Relaxed structures: HfTi5C3N3

One point defect at a time was put into HfTi5C3N3: C vacancy (site 3 of 3); N vacancy (site 2 of 3). The perfect cell has 48 atoms. Its lattice was held, and the atoms relaxed.

HfTi5C3N3 (P4mm), relaxed in PBEsol:
{"group": "P4mm", "cell": {"a": 3.057, "c": 12.875}, "sites": [["C", "1a", 0, 0, 0.4982], ["C", "1b", 0.5, 0.5, 0.0015], ["C", "1b", 0.5, 0.5, 0.6653], ["Hf", "1a", 0, 0, 0.0001], ["N", "1a", 0, 0, 0.1733], ["N", "1a", 0, 0, 0.8279], ["N", "1b", 0.5, 0.5, 0.3342], ["Ti", "1a", 0, 0, 0.3367], ["Ti", "1a", 0, 0, 0.6645], ["Ti", "1b", 0.5, 0.5, 0.1719], ["Ti", "1b", 0.5, 0.5, 0.4992], ["Ti", "1b", 0.5, 0.5, 0.8271]]}

HfTi5C3N3 (P4mm), relaxed in r2SCAN+SOC:
{"group": "P4mm", "cell": {"a": 3.079, "c": 12.96}, "sites": [["C", "1a", 0, 0, 0.498], ["C", "1b", 0.5, 0.5, 0.0017], ["C", "1b", 0.5, 0.5, 0.6655], ["Hf", "1a", 0, 0, 0], ["N", "1a", 0, 0, 0.1733], ["N", "1a", 0, 0, 0.8281], ["N", "1b", 0.5, 0.5, 0.334], ["Ti", "1a", 0, 0, 0.3373], ["Ti", "1a", 0, 0, 0.6641], ["Ti", "1b", 0.5, 0.5, 0.1718], ["Ti", "1b", 0.5, 0.5, 0.4997], ["Ti", "1b", 0.5, 0.5, 0.8265]]}

A neutral C vacancy (site 3 of 3) in HfTi5C3N3 (P4mm), 48-atom cell, relaxed in r2SCAN:
{"group": "I4mm", "cell": {"a": 6.159, "c": 25.922}, "sites": [["C", "2a", 0, 0, 0.4174], ["C", "2a", 0, 0, 0.7502], ["C", "2a", 0, 0, 0.917], ["C", "4b", 0, 0.5, 0.2489], ["C", "4b", 0, 0.5, 0.4176], ["C", "8c", 0.2497, 0.2497, 0.5011], ["Hf", "8c", 0.2483, 0.2483, 0.7499], ["N", "2a", 0, 0, 0.0823], ["N", "2a", 0, 0, 0.583], ["N", "4b", 0, 0.5, 0.0832], ["N", "8c", 0.2475, 0.2475, 0.3358], ["N", "8c", 0.2484, 0.2484, 0.1634], ["Ti", "2a", 0, 0, 0.0006], ["Ti", "2a", 0, 0, 0.1593], ["Ti", "2a", 0, 0, 0.3411], ["Ti", "2a", 0, 0, 0.5006], ["Ti", "2a", 0, 0, 0.6634], ["Ti", "2a", 0, 0, 0.8365], ["Ti", "4b", 0, 0.5, 0.1653], ["Ti", "4b", 0, 0.5, 0.3359], ["Ti", "4b", 0, 0.5, 0.4996], ["Ti", "8c", 0.2481, 0.2481, 0.9179], ["Ti", "8c", 0.2487, 0.2487, 0.5816]]}

A neutral C vacancy (site 3 of 3) in HfTi5C3N3 (P4mm), 48-atom cell, relaxed in PBEsol:
{"group": "I4mm", "cell": {"a": 6.114, "c": 25.751}, "sites": [["C", "2a", 0, 0, 0.4176], ["C", "2a", 0, 0, 0.7503], ["C", "2a", 0, 0, 0.9171], ["C", "4b", 0, 0.5, 0.249], ["C", "4b", 0, 0.5, 0.4177], ["C", "8c", 0.2497, 0.2497, 0.5009], ["Hf", "8c", 0.2488, 0.2488, 0.7499], ["N", "2a", 0, 0, 0.0821], ["N", "2a", 0, 0, 0.5829], ["N", "4b", 0, 0.5, 0.083], ["N", "8c", 0.2475, 0.2475, 0.3359], ["N", "8c", 0.2483, 0.2483, 0.1634], ["Ti", "2a", 0, 0, 0.0007], ["Ti", "2a", 0, 0, 0.1591], ["Ti", "2a", 0, 0, 0.3409], ["Ti", "2a", 0, 0, 0.5008], ["Ti", "2a", 0, 0, 0.6635], ["Ti", "2a", 0, 0, 0.8363], ["Ti", "4b", 0, 0.5, 0.1652], ["Ti", "4b", 0, 0.5, 0.3356], ["Ti", "4b", 0, 0.5, 0.4999], ["Ti", "8c", 0.2482, 0.2482, 0.9177], ["Ti", "8c", 0.2486, 0.2486, 0.5818]]}

A neutral C vacancy (site 3 of 3) in HfTi5C3N3 (P4mm), 48-atom cell, relaxed in r2SCAN+SOC:
{"group": "I4mm", "cell": {"a": 6.158, "c": 25.919}, "sites": [["C", "2a", 0, 0, 0.4174], ["C", "2a", 0, 0, 0.7502], ["C", "2a", 0, 0, 0.917], ["C", "4b", 0, 0.5, 0.2489], ["C", "4b", 0, 0.5, 0.4176], ["C", "8c", 0.2497, 0.2497, 0.501], ["Hf", "8c", 0.2483, 0.2483, 0.7499], ["N", "2a", 0, 0, 0.0823], ["N", "2a", 0, 0, 0.583], ["N", "4b", 0, 0.5, 0.0832], ["N", "8c", 0.2475, 0.2475, 0.3357], ["N", "8c", 0.2483, 0.2483, 0.1634], ["Ti", "2a", 0, 0, 0.0006], ["Ti", "2a", 0, 0, 0.1593], ["Ti", "2a", 0, 0, 0.3411], ["Ti", "2a", 0, 0, 0.5006], ["Ti", "2a", 0, 0, 0.6635], ["Ti", "2a", 0, 0, 0.8365], ["Ti", "4b", 0, 0.5, 0.1653], ["Ti", "4b", 0, 0.5, 0.3359], ["Ti", "4b", 0, 0.5, 0.4996], ["Ti", "8c", 0.2482, 0.2482, 0.9178], ["Ti", "8c", 0.2486, 0.2486, 0.5816]]}

A neutral N vacancy (site 2 of 3) in HfTi5C3N3 (P4mm), 48-atom cell, relaxed in r2SCAN:
{"group": "I4mm", "cell": {"a": 6.159, "c": 25.922}, "sites": [["C", "2a", 0, 0, 0.2497], ["C", "2a", 0, 0, 0.4177], ["C", "2a", 0, 0, 0.7486], ["C", "2a", 0, 0, 0.9172], ["C", "4b", 0, 0.5, 0.2493], ["C", "4b", 0, 0.5, 0.417], ["C", "8c", 0.2482, 0.2482, 0.5012], ["Hf", "8c", 0.2497, 0.2497, 0.2497], ["N", "2a", 0, 0, 0.0826], ["N", "4b", 0, 0.5, 0.0832], ["N", "8c", 0.2481, 0.2481, 0.6632], ["N", "8c", 0.2499, 0.2499, 0.3359], ["Ti", "2a", 0, 0, 0.1649], ["Ti", "2a", 0, 0, 0.3362], ["Ti", "2a", 0, 0, 0.497], ["Ti", "2a", 0, 0, 0.6662], ["Ti", "2a", 0, 0, 0.8365], ["Ti", "2a", 0, 0, 0.999], ["Ti", "4b", 0, 0.5, 0.001], ["Ti", "4b", 0, 0.5, 0.1633], ["Ti", "4b", 0, 0.5, 0.3369], ["Ti", "8c", 0.2378, 0.2378, 0.082], ["Ti", "8c", 0.2488, 0.2488, 0.9179]]}

A neutral N vacancy (site 2 of 3) in HfTi5C3N3 (P4mm), 48-atom cell, relaxed in PBEsol:
{"group": "I4mm", "cell": {"a": 6.114, "c": 25.751}, "sites": [["C", "2a", 0, 0, 0.2497], ["C", "2a", 0, 0, 0.4178], ["C", "2a", 0, 0, 0.7486], ["C", "2a", 0, 0, 0.9172], ["C", "4b", 0, 0.5, 0.2496], ["C", "4b", 0, 0.5, 0.4171], ["C", "8c", 0.2481, 0.2481, 0.5011], ["Hf", "8c", 0.2497, 0.2497, 0.2497], ["N", "2a", 0, 0, 0.0825], ["N", "4b", 0, 0.5, 0.083], ["N", "8c", 0.248, 0.248, 0.6632], ["N", "8c", 0.2498, 0.2498, 0.336], ["Ti", "2a", 0, 0, 0.1648], ["Ti", "2a", 0, 0, 0.336], ["Ti", "2a", 0, 0, 0.4972], ["Ti", "2a", 0, 0, 0.6666], ["Ti", "2a", 0, 0, 0.8363], ["Ti", "2a", 0, 0, 0.9992], ["Ti", "4b", 0, 0.5, 0.0012], ["Ti", "4b", 0, 0.5, 0.1633], ["Ti", "4b", 0, 0.5, 0.3366], ["Ti", "8c", 0.2375, 0.2375, 0.0822], ["Ti", "8c", 0.2488, 0.2488, 0.9177]]}

A neutral N vacancy (site 2 of 3) in HfTi5C3N3 (P4mm), 48-atom cell, relaxed in r2SCAN+SOC:
{"group": "I4mm", "cell": {"a": 6.158, "c": 25.919}, "sites": [["C", "2a", 0, 0, 0.2497], ["C", "2a", 0, 0, 0.4177], ["C", "2a", 0, 0, 0.7486], ["C", "2a", 0, 0, 0.9172], ["C", "4b", 0, 0.5, 0.2493], ["C", "4b", 0, 0.5, 0.417], ["C", "8c", 0.2482, 0.2482, 0.5012], ["Hf", "8c", 0.2497, 0.2497, 0.2497], ["N", "2a", 0, 0, 0.0826], ["N", "4b", 0, 0.5, 0.0832], ["N", "8c", 0.248, 0.248, 0.6632], ["N", "8c", 0.2499, 0.2499, 0.3359], ["Ti", "2a", 0, 0, 0.1649], ["Ti", "2a", 0, 0, 0.3363], ["Ti", "2a", 0, 0, 0.497], ["Ti", "2a", 0, 0, 0.6662], ["Ti", "2a", 0, 0, 0.8366], ["Ti", "2a", 0, 0, 0.999], ["Ti", "4b", 0, 0.5, 0.001], ["Ti", "4b", 0, 0.5, 0.1633], ["Ti", "4b", 0, 0.5, 0.337], ["Ti", "8c", 0.2378, 0.2378, 0.082], ["Ti", "8c", 0.2488, 0.2488, 0.9179]]}
